Cubic Sc2TiAl from first principles

Sc2TiAl was derived from Zr2TiAl (Fm-3m) by replacing Zr by Sc.

How was it computed?
We optimised the atoms and lattice with plane-wave PBEsol in our DFT code, keeping the symmetry. For comparison we relaxed it with the hybrid HSE06 (our DFT code), the machine-learned potential PET-OMat-S and r2SCAN (our DFT code).

Computing times, on virtual CPUs of a shared Intel Xeon server
Method | k-points | One run
PBEsol (our DFT code) | 10×10×10 | 32 s on 1 CPU
r2SCAN (our DFT code) | 10×10×10 | 35 s on 1 CPU
SCAN+rVV10 (VASP) | 10×10×10 | not given
HSE06 (our DFT code) | 8×8×8 | 40 s on 6 CPUs
PET-OMat-S | n/a | under 1 s on 1 CPU
PBEsol+DMFT (w2dynamics) | 16×16×16 | not given
One run is the wall time to compute the 4-atom cell from scratch, at fixed geometry with those k-points, plus any analysis of its bands, orbitals and charges, which differs between methods. DMFT's k-points and times are for primitive cells, which can have fewer atoms, and one run covers its bands and all the iterations of its loop.

HSE06 tends to make a metal's bands too wide and its moments too large, so a GGA is often nearer to measurement. The density of states is a broadened average over interpolated bands, and can be 20% or more from the value at the Fermi level itself. Bulk Sc2TiAl was computed with parallel spins. At its relaxed geometry under PBEsol, the lower of two antiparallel starts ends within 15 meV per magnetic atom, so the true order is left open.

Where are the atoms?
The crystal is cubic (Fm-3m). Its primitive cell in POSCAR format:
Sc2TiAl
1.0
0 3.3975 3.3975
3.3975 0 3.3975
3.3975 3.3975 0
Al Ti Sc
1 1 2
Direct
0.5 0.5 0.5
0 0 0
0.25 0.25 0.25
0.75 0.75 0.75

What does the calculation predict?
Property | Method and value
Formation energy (eV/atom) | PBEsol gives −0.141, PET-OMat-S gives −0.154
Spin moment per atom (μB) | PBEsol gives 0.68, HSE06 gives 1.02, r2SCAN gives 0.98
Volume per atom (Å³) | PBEsol gives 19.61, PET-OMat-S gives 20.35
Bulk modulus (GPa) | PBEsol gives 79, PET-OMat-S gives 72
Density of states at E_F (states/eV per atom) | PBEsol gives 1.08, HSE06 gives 0.49, r2SCAN gives 0.80
Shear modulus (GPa) | PBEsol gives 36, PET-OMat-S gives 27
Highest phonon at Γ (cm⁻¹) | PBEsol gives 281, PET-OMat-S gives 270

It has no band gap in PBEsol, and the states at the Fermi level are mainly Sc d and Ti d. It has none in HSE06 either. The hybrid MN12-SX in the program VASP has no result, as it failed a test of convergence. Dynamical mean-field theory (PBEsol+DMFT in w2dynamics; U = 3.7 eV and J = 0.57 eV on Ti d) describes the paramagnet at 600 K. Such results depend on U and J. The paramagnet is a bad metal, in which d electrons of Ti scatter too strongly to form quasiparticles, so it has no mass enhancement. It has unscreened d moments of up to 1.9 μB.

What is known of its stability?
At 0 K, PBEsol finds no imaginary vibration at the zone centre.